Relaxed structures: FeS

In a sheet of FeS, a fraction x of the S atoms was replaced by Se. Every composition used one cell of 8 atoms with 4 of these sites, and the atoms and the in-plane lattice relaxed.

A sheet of FeS, relaxed in r2SCAN (GPAW):
8
Lattice="-3.5697 3.5697 0 -3.5697 -3.5697 0 0 0 15.4287" pbc="T T F"
S -3.57 -1.785 6.502
S -3.57 1.785 6.502
Fe -1.785 -1.785 7.714
Fe -3.57 0 7.714
Fe 0 0 7.714
Fe -1.785 1.785 7.714
S -5.355 0 8.927
S -1.785 0 8.927

A sheet of Fe4SeS3, relaxed in LDA (VASP):
8
Lattice="-3.5396 3.5396 0 -3.5396 -3.5396 0 0 0 15.4506" pbc="T T F"
S -3.54 -1.77 6.514
S -3.54 1.77 6.514
Fe -1.77 -1.757 7.694
Fe -3.526 0 7.694
Fe -0.013 0 7.694
Fe -1.77 1.757 7.694
S -1.77 0 8.902
Se -5.309 0 9.096

A sheet of Fe4SeS3, relaxed in PBE (CP2K):
8
Lattice="-3.62 3.62 0 -3.62 -3.62 0 0 0 15.4506" pbc="T T F"
S -3.62 -1.81 6.494
S -3.62 1.81 6.494
Fe -1.81 -1.795 7.691
Fe -3.605 0 7.691
Fe -0.015 0 7.691
Fe -1.81 1.795 7.691
S -1.81 0 8.921
Se -5.43 0 9.129

A sheet of Fe2SeS, relaxed in LDA (VASP):
8
Lattice="-3.5552 3.5552 0 -3.5573 -3.5573 0 0 0 15.4901" pbc="T T F"
Se -3.557 -1.779 6.361
S -3.556 1.777 6.557
Fe -1.764 -1.764 7.745
Fe -3.542 0.013 7.745
Fe -0.015 -0.015 7.745
Fe -1.792 1.763 7.745
S -1.778 -0.001 8.933
Se -5.334 -0.002 9.129

A sheet of Fe2SeS, relaxed in r2SCAN (GPAW):
8
Lattice="-3.6157 3.6157 0 -3.6184 -3.6184 0 0 0 15.4901" pbc="T T F"
Se -3.618 -1.81 6.357
S -3.616 1.807 6.556
Fe -1.792 -1.792 7.745
Fe -3.6 0.016 7.745
Fe -0.017 -0.017 7.745
Fe -1.825 1.791 7.745
S -1.809 -0.001 8.934
Se -5.426 -0.002 9.133

A sheet of Fe2SeS, relaxed in PBE (CP2K):
8
Lattice="-3.6401 3.6401 0 -3.6437 -3.6437 0 0 0 15.4901" pbc="T T F"
Se -3.643 -1.823 6.329
S -3.641 1.819 6.54
Fe -1.804 -1.804 7.745
Fe -3.624 0.016 7.745
Fe -0.018 -0.018 7.745
Fe -1.838 1.802 7.745
S -1.821 -0.001 8.95
Se -5.463 -0.003 9.162

A sheet of Fe4Se3S, relaxed in LDA (VASP):
8
Lattice="-3.5764 3.5764 0 -3.5764 -3.5764 0 0 0 15.5297" pbc="T T F"
Se -3.576 1.788 6.371
S -3.576 -1.788 6.569
Fe -3.576 -3.56 7.734
Fe -5.348 -1.788 7.734
Fe -1.805 -1.788 7.734
Fe -3.576 -0.016 7.734
Se -5.365 0 9.121
Se -1.788 0 9.121

A sheet of Fe4Se3S, relaxed in PBE (CP2K):
8
Lattice="-3.6673 3.6673 0 -3.6673 -3.6673 0 0 0 15.5297" pbc="T T F"
Se -3.667 1.834 6.338
S -3.667 -1.834 6.554
Fe -3.667 -3.648 7.731
Fe -5.481 -1.834 7.731
Fe -1.853 -1.834 7.731
Fe -3.667 -0.02 7.731
Se -5.501 0 9.151
Se -1.834 0 9.151

A sheet of FeSe, relaxed in LDA (VASP):
8
Lattice="-3.5915 3.5915 0 -3.5915 -3.5915 0 0 0 15.5692" pbc="T T F"
Se -3.592 -1.796 6.413
Se -3.592 1.796 6.413
Fe -1.796 -1.796 7.785
Fe -3.592 0 7.785
Fe 0 0 7.785
Fe -1.796 1.796 7.785
Se -5.387 0 9.157
Se -1.796 0 9.157

A sheet of FeSe, relaxed in PBE (CP2K):
8
Lattice="-3.6853 3.6853 0 -3.6853 -3.6853 0 0 0 15.5692" pbc="T T F"
Se -3.685 -1.843 6.382
Se -3.685 1.843 6.382
Fe -1.843 -1.843 7.785
Fe -3.685 0 7.785
Fe 0 0 7.785
Fe -1.843 1.843 7.785
Se -5.528 0 9.188
Se -1.843 0 9.188
